Relaxed structures: Y4HfN5

In Y4HfN5, every Hf atom was replaced by Ti, Zr or Sn. Each began in the structure of Y4HfN5, and the atoms and the lattice relaxed within its symmetry.

Y4HfN5 (I4/m), relaxed in PBEsol (VASP):
{"group": "I4/m", "cell": {"a": 7.538, "c": 4.767}, "sites": [["Hf", "2b", 0, 0, 0.5], ["N", "2a", 0, 0, 0], ["N", "8h", 0.0945, 0.2841, 0.5], ["Y", "8h", 0.1001, 0.2994, 0]]}

Y4HfN5 (I4/m), relaxed in BEEF-vdW (VASP):
{"group": "I4/m", "cell": {"a": 7.625, "c": 4.825}, "sites": [["Hf", "2b", 0, 0, 0.5], ["N", "2a", 0, 0, 0], ["N", "8h", 0.0945, 0.284, 0.5], ["Y", "8h", 0.1004, 0.2993, 0]]}

Y4TiN5 (I4/m), unstable to distortion according to a learned potential, relaxed in PBEsol (VASP):
{"group": "I4/m", "cell": {"a": 7.445, "c": 4.75}, "sites": [["N", "2a", 0, 0, 0], ["N", "8h", 0.0934, 0.2802, 0.5], ["Ti", "2b", 0, 0, 0.5], ["Y", "8h", 0.1003, 0.2975, 0]]}

Y4TiN5 (I4/m), unstable to distortion according to a learned potential, relaxed in BEEF-vdW (VASP):
{"group": "I4/m", "cell": {"a": 7.536, "c": 4.812}, "sites": [["N", "2a", 0, 0, 0], ["N", "8h", 0.0937, 0.2813, 0.5], ["Ti", "2b", 0, 0, 0.5], ["Y", "8h", 0.1007, 0.2972, 0]]}

Y4ZrN5 (I4/m), relaxed in BEEF-vdW (VASP):
{"group": "I4/m", "cell": {"a": 7.646, "c": 4.839}, "sites": [["N", "2a", 0, 0, 0], ["N", "8h", 0.0957, 0.2874, 0.5], ["Y", "8h", 0.1003, 0.2992, 0], ["Zr", "2b", 0, 0, 0.5]]}

Y4SnN5 (I4/m), relaxed in PBEsol (VASP):
{"group": "I4/m", "cell": {"a": 7.708, "c": 4.811}, "sites": [["N", "2a", 0, 0, 0], ["N", "8h", 0.1074, 0.3105, 0.5], ["Sn", "2b", 0, 0, 0.5], ["Y", "8h", 0.1015, 0.2995, 0]]}

Y4SnN5 (I4/m), relaxed in BEEF-vdW (VASP):
{"group": "I4/m", "cell": {"a": 7.82, "c": 4.869}, "sites": [["N", "2a", 0, 0, 0], ["N", "8h", 0.1081, 0.3117, 0.5], ["Sn", "2b", 0, 0, 0.5], ["Y", "8h", 0.1018, 0.2998, 0]]}
